Relaxed structures: Mo2Si3C5

Films of Mo2Si3C5 with (010) faces were cut to different thicknesses. Each has the bulk's composition, and bare surfaces. Indices refer to the conventional cell of the ordered crystal (Imm2). The in-plane lattice was held at the bulk's, and all atoms relaxed.

The (010) surface of Mo2Si3C5 (Imm2), 7.6 Å film, relaxed in r2SCAN:
10
Lattice="4.7245 0 0 0 3.1771 0 0 0 19.2794" pbc="T T F"
C 4.593 0 6.448
Si 3.886 1.589 6.898
Mo 1.044 0 8
C 2.423 1.589 8.03
C 4.519 0 9.64
Si 3.48 1.589 9.64
C 2.423 1.589 11.25
Mo 1.044 0 11.28
Si 3.886 1.589 12.382
C 4.593 0 12.831

The (010) surface of Mo2Si3C5 (Imm2), 7.6 Å film, relaxed in PBEsol:
10
Lattice="4.7481 0.0001 0 0.0001 3.1292 0 0 0 19.2794" pbc="T T F"
C 4.65 0 6.455
Si 3.905 1.565 6.914
Mo 1.046 0 8.029
C 2.426 1.565 8.019
C 4.526 0 9.64
Si 3.47 1.565 9.64
Mo 1.046 0 11.25
C 2.426 1.565 11.26
Si 3.905 1.565 12.365
C 4.65 0 12.824

The (010) surface of Mo2Si3C5 (Imm2), 15.3 Å film, relaxed in r2SCAN:
20
Lattice="4.7245 0 0 0 3.1771 0 0 0 26.9053" pbc="T T F"
C 4.682 0 6.347
Si 3.973 1.589 6.796
Mo 1.129 0 7.902
C 2.513 1.589 7.929
C 4.587 0 9.542
Si 3.52 1.589 9.545
Mo 1.042 0 11.126
C 2.427 1.589 11.1
Si 3.47 1.589 12.678
C 4.549 0 12.79
C 2.186 1.589 14.116
Si 1.107 0 14.227
C 0.065 0 15.805
Mo 3.404 1.589 15.779
Si 1.158 0 17.36
C 2.225 1.589 17.363
C 0.15 0 18.977
Mo 3.491 1.589 19.004
Si 1.611 0 20.109
C 2.319 1.589 20.559

The (010) surface of Mo2Si3C5 (Imm2), 15.3 Å film, relaxed in PBEsol:
20
Lattice="4.7481 0.0001 0 0.0001 3.1292 0 0 0 26.9053" pbc="T T F"
C 0.023 0 6.414
Si 4.008 1.565 6.85
C 2.514 1.565 7.927
Mo 1.14 0 8.01
C 4.567 0 9.606
Si 3.499 1.565 9.562
Mo 1.078 0 11.134
C 2.41 1.565 11.135
Si 3.488 1.565 12.701
C 4.576 0 12.77
C 2.202 1.565 14.135
Si 1.114 0 14.204
C 0.035 0 15.77
Mo 3.452 1.565 15.772
Si 1.125 0 17.344
C 2.193 1.565 17.3
Mo 3.514 1.565 18.895
C 0.14 0 18.978
Si 1.633 0 20.056
C 2.397 1.565 20.491

The (010) surface of Mo2Si3C5 (Imm2), 22.9 Å film, relaxed in r2SCAN:
30
Lattice="4.7245 0 0 0 3.1771 0 0 0 34.5313" pbc="T T F"
C 4.654 0 6.337
Si 3.953 1.589 6.79
Mo 1.112 0 7.892
C 2.497 1.589 7.932
C 4.582 0 9.532
Si 3.522 1.589 9.531
Mo 1.09 0 11.082
C 2.453 1.589 11.123
C 4.622 0 12.731
Si 3.521 1.589 12.711
Si 1.216 0 14.15
C 2.271 1.589 14.165
C 0.072 0 15.653
Mo 3.626 1.589 15.945
Si 1.058 0 17.266
C 2.059 1.589 17.266
Mo 3.626 1.589 18.586
C 0.072 0 18.878
Si 1.216 0 20.381
C 2.271 1.589 20.366
C 4.622 0 21.801
Si 3.521 1.589 21.82
Mo 1.09 0 23.449
C 2.453 1.589 23.408
C 4.582 0 24.999
Si 3.522 1.589 25
Mo 1.112 0 26.639
C 2.497 1.589 26.599
Si 3.953 1.589 27.741
C 4.654 0 28.195

The (010) surface of Mo2Si3C5 (Imm2), 22.9 Å film, relaxed in PBEsol:
30
Lattice="4.7481 0.0001 0 0.0001 3.1292 0 0 0 34.5313" pbc="T T F"
C 0.049 0 6.423
Si 4.028 1.565 6.851
C 2.524 1.565 7.92
Mo 1.153 0 8.034
C 4.555 0 9.618
Si 3.497 1.565 9.553
Mo 1.135 0 11.092
C 2.435 1.565 11.168
C 4.637 0 12.724
Si 3.537 1.565 12.733
Si 1.19 0 14.151
C 2.268 1.565 14.177
C 0.055 0 15.662
Mo 3.566 1.565 15.868
Si 1.061 0 17.266
C 2.093 1.565 17.266
Mo 3.566 1.565 18.664
C 0.055 0 18.869
Si 1.19 0 20.38
C 2.268 1.565 20.354
C 4.637 0 21.807
Si 3.537 1.565 21.799
Mo 1.135 0 23.44
C 2.435 1.565 23.364
C 4.555 0 24.913
Si 3.497 1.565 24.978
Mo 1.153 0 26.497
C 2.524 1.565 26.612
Si 4.028 1.565 27.68
C 0.049 0 28.109
